Relaxed structures: FeCl2

Films of FeCl2 with (100) faces were cut to different thicknesses. Each has the bulk's composition, and bare surfaces. The in-plane lattice was held at the bulk's, and all atoms relaxed.

The (100) surface of FeCl2 (P42/mnm), 5.9 Å film, spin-polarized, not the ground state, relaxed in PBE (Quantum ESPRESSO):
6
Lattice="3.5774 0 0 0 5.9464 0 0 0 18.3267" pbc="T T F"
Cl 1.789 1.111 6.559
Fe 0 0.275 7.864
Cl 1.789 4.561 8.5
Cl 0 1.587 9.827
Fe 1.789 3.248 10.463
Cl 0 4.084 11.767

The (100) surface of FeCl2 (P42/mnm), 8.9 Å film, spin-polarized, not the ground state, relaxed in PBE (Quantum ESPRESSO):
9
Lattice="3.5774 0 0 0 5.9464 0 0 0 21.2995" pbc="T T F"
Cl 1.789 0.807 6.491
Fe 0 0.05 7.852
Cl 1.789 4.431 8.62
Cl 0 1.586 9.655
Fe 1.789 2.973 10.65
Cl 0 4.361 11.645
Cl 1.789 1.515 12.679
Fe 0 5.896 13.448
Cl 1.789 5.139 14.809

The (100) surface of FeCl2 (P42/mnm), 11.9 Å film, spin-polarized, not the ground state, relaxed in PBE (Quantum ESPRESSO):
12
Lattice="3.5774 0 0 0 5.9464 0 0 0 24.2723" pbc="T T F"
Cl 1.789 1.093 6.166
Fe 0 0.261 7.473
Cl 1.789 4.548 8.108
Cl 0 1.592 9.424
Fe 1.789 3.225 10.079
Cl 0 4.148 11.333
Cl 1.789 1.175 12.94
Fe 0 0.252 14.194
Cl 1.789 4.565 14.848
Cl 0 1.574 16.164
Fe 1.789 3.234 16.799
Cl 0 4.067 18.106

The (100) surface of FeCl2 (P42/mnm), 14.9 Å film, spin-polarized, not the ground state, relaxed in PBE (Quantum ESPRESSO):
15
Lattice="3.5774 0 0 0 5.9464 0 0 0 27.2451" pbc="T T F"
Cl 1.789 0.787 6.44
Fe 0 0.055 7.815
Cl 1.789 4.443 8.601
Cl 0 1.594 9.599
Fe 1.789 2.995 10.623
Cl 0 4.252 11.677
Cl 1.789 1.281 12.557
Fe 0 0 13.623
Cl 1.789 4.665 14.688
Cl 0 1.695 15.568
Fe 1.789 2.952 16.622
Cl 0 4.353 17.646
Cl 1.789 1.503 18.644
Fe 0 5.892 19.43
Cl 1.789 5.159 20.805
